Relaxed structures: W4S3Se5

The amount of Ta in W4S3Se5 was varied, by putting it in place of one W atom (site 3 of 4) in cells of 24 and 12 atoms. In each cell the atoms and the lattice relaxed.

W4S3Se5 (Pm), relaxed in r2SCAN+D3(BJ) (VASP):
{"group": "Pm", "cell": {"a": 5.626, "b": 3.249, "c": 12.831, "beta": 90.02}, "sites": [["S", "1a", 0.3335, 0, 0.8749], ["S", "1b", 0.167, 0.5, 0.3691], ["S", "1b", 0.8331, 0.5, 0.8749], ["Se", "1a", 0.3325, 0, 0.6241], ["Se", "1a", 0.6663, 0, 0.1201], ["Se", "1a", 0.6667, 0, 0.3816], ["Se", "1b", 0.1672, 0.5, 0.1175], ["Se", "1b", 0.8337, 0.5, 0.6243], ["W", "1a", 0.3303, 0, 0.2505], ["W", "1a", 0.6664, 0, 0.7561], ["W", "1b", 0.1667, 0.5, 0.7564], ["W", "1b", 0.8367, 0.5, 0.2505]]}

W4S3Se5 (Pm), relaxed in rev-vdW-DF2 (VASP):
{"group": "Pm", "cell": {"a": 5.63, "b": 3.252, "c": 12.844, "beta": 90.01}, "sites": [["S", "1a", 0.3335, 0, 0.8761], ["S", "1b", 0.1669, 0.5, 0.3704], ["S", "1b", 0.833, 0.5, 0.8761], ["Se", "1a", 0.3325, 0, 0.6226], ["Se", "1a", 0.6663, 0, 0.1185], ["Se", "1a", 0.6667, 0, 0.3832], ["Se", "1b", 0.1672, 0.5, 0.1161], ["Se", "1b", 0.8338, 0.5, 0.6228], ["W", "1a", 0.3303, 0, 0.2507], ["W", "1a", 0.6664, 0, 0.7563], ["W", "1b", 0.1667, 0.5, 0.7566], ["W", "1b", 0.8366, 0.5, 0.2506]]}

W4S3Se5 (Pm), relaxed in LDA (SIESTA):
{"group": "Pm", "cell": {"a": 5.568, "b": 3.217, "c": 12.415, "beta": 90.02}, "sites": [["S", "1a", 0.3337, 0, 0.1197], ["S", "1b", 0.1665, 0.5, 0.6267], ["S", "1b", 0.833, 0.5, 0.1198], ["Se", "1a", 0.3326, 0, 0.3814], ["Se", "1a", 0.6664, 0, 0.8864], ["Se", "1a", 0.6664, 0, 0.6122], ["Se", "1b", 0.167, 0.5, 0.8892], ["Se", "1b", 0.8344, 0.5, 0.3811], ["W", "1a", 0.3297, 0, 0.7494], ["W", "1a", 0.6666, 0, 0.2426], ["W", "1b", 0.1669, 0.5, 0.2422], ["W", "1b", 0.8368, 0.5, 0.7495]]}

Ta substituting for W (site 3 of 4) in W4S3Se5 (Pm), 12.5% Ta, relaxed in r2SCAN+D3(BJ) (VASP):
24
Lattice="-5.6708 -3.2752 0 5.6708 -3.2752 0 -0.0004 3.2752 12.6953" pbc="T T T"
Se 0.948 -4.912 1.47
Se -1.892 -3.275 1.505
Se 3.778 -3.275 1.505
Se 0.948 -1.638 1.47
W -0.925 -4.913 3.167
W -3.8 -3.275 3.165
W 1.871 -3.275 3.165
W -0.925 -1.638 3.167
S -4.725 -1.638 4.677
S 0.946 -1.637 4.677
Se -1.891 -3.275 4.838
Se -1.891 0 4.838
Se 1.886 -3.275 7.941
Se 4.737 -1.654 7.923
Se -0.933 -1.621 7.923
Se 1.868 0 7.92
W 0.943 -1.633 9.622
W -1.886 0 9.619
Ta 3.779 0 9.628
W 0.943 1.633 9.622
S -0.934 -1.615 11.131
S -3.78 0 11.11
S 1.864 0 11.131
S -0.934 1.615 11.131

Ta substituting for W (site 3 of 4) in W4S3Se5 (Pm), 12.5% Ta, relaxed in rev-vdW-DF2 (VASP):
24
Lattice="-5.6746 -3.2776 0 5.6746 -3.2776 0 -0.0003 3.2776 12.7005" pbc="T T T"
Se 0.948 -4.916 1.448
Se 0.948 -1.639 1.448
Se -1.893 -3.278 1.483
Se 3.78 -3.278 1.483
W -0.926 -4.916 3.166
W -3.802 -3.278 3.165
W 1.872 -3.278 3.166
W -0.926 -1.639 3.166
S -4.728 -1.639 4.694
S 0.947 -1.638 4.694
Se -1.893 -3.278 4.86
Se -1.893 0 4.86
Se 1.888 -3.278 7.927
Se 4.741 -1.655 7.909
Se -0.933 -1.623 7.909
Se 1.869 0 7.906
W 0.943 -1.633 9.631
W -1.887 0 9.627
Ta 3.782 0 9.636
W 0.943 1.633 9.631
S -3.782 0 11.133
S -0.934 -1.616 11.155
S 1.866 0 11.155
S -0.934 1.616 11.155

Ta substituting for W (site 3 of 4) in W4S3Se5 (Pm), 12.5% Ta, relaxed in LDA (SIESTA):
24
Lattice="-5.6092 -3.2406 -0.0002 5.6092 -3.2406 0.0002 0.0001 3.2406 12.2803" pbc="T T T"
Se 0.935 -4.86 1.34
Se 0.935 -1.621 1.34
Se -1.871 -3.241 1.377
Se 3.737 -3.241 1.38
W -0.914 -4.861 3.065
W -3.762 -3.241 3.064
W 1.847 -3.241 3.066
W -0.914 -1.62 3.065
S -4.675 -1.621 4.58
S 0.935 -1.62 4.58
Se -1.872 -3.241 4.759
Se -1.871 0 4.76
Se 1.866 -3.241 7.612
Se -0.922 -1.608 7.599
Se 4.687 -1.632 7.599
Se 1.852 0 7.595
W 0.934 -1.616 9.325
W -1.864 0 9.32
Ta 3.74 0 9.324
W 0.934 1.616 9.325
S -0.925 -1.602 10.827
S -3.737 0 10.809
S 1.851 0 10.827
S -0.925 1.602 10.827

Ta substituting for W (site 3 of 4) in W4S3Se5 (Pm), 25% Ta, relaxed in r2SCAN+D3(BJ) (VASP):
12
Lattice="0 -3.2887 0 -5.703 0 0 0.0004 0 -12.7051" pbc="T T T"
Se -4.751 -1.644 -11.226
Se -1.904 0 -11.189
W -0.93 -1.644 -9.533
W -3.823 0 -9.535
S -4.752 -1.644 -8.029
Se -1.903 0 -7.868
Se -0.932 -1.644 -4.796
Se -3.82 0 -4.771
W -4.765 -1.644 -3.085
Ta -1.883 0 -3.074
S -3.826 0 -1.577
S -0.926 -1.644 -1.549

Ta substituting for W (site 3 of 4) in W4S3Se5 (Pm), 25% Ta, relaxed in rev-vdW-DF2 (VASP):
12
Lattice="0 -3.2878 0 -5.7068 0 0 0.0003 0 -12.7057" pbc="T T T"
Se -4.754 -1.644 -11.249
Se -1.905 0 -11.214
W -0.931 -1.644 -9.535
W -3.824 0 -9.536
S -4.755 -1.644 -8.014
Se -1.904 0 -7.847
Se -0.933 -1.644 -4.812
Se -3.823 0 -4.792
W -4.766 -1.644 -3.081
Ta -1.891 0 -3.07
S -3.829 0 -1.554
S -0.926 -1.644 -1.529

Ta substituting for W (site 3 of 4) in W4S3Se5 (Pm), 25% Ta, relaxed in LDA (SIESTA):
12
Lattice="0 -3.2509 0 -5.6369 0 0.0003 0.0009 0 -12.2712" pbc="T T T"
Se -4.696 -1.625 -10.928
Se -1.88 0 -10.888
W -0.917 -1.625 -9.205
W -3.779 0 -9.205
S -4.697 -1.625 -7.698
Se -1.879 0 -7.517
Se -0.924 -1.625 -4.691
Se -3.774 0 -4.68
W -4.703 -1.625 -2.962
Ta -1.872 0 -2.958
S -3.777 0 -1.455
S -0.918 -1.625 -1.439
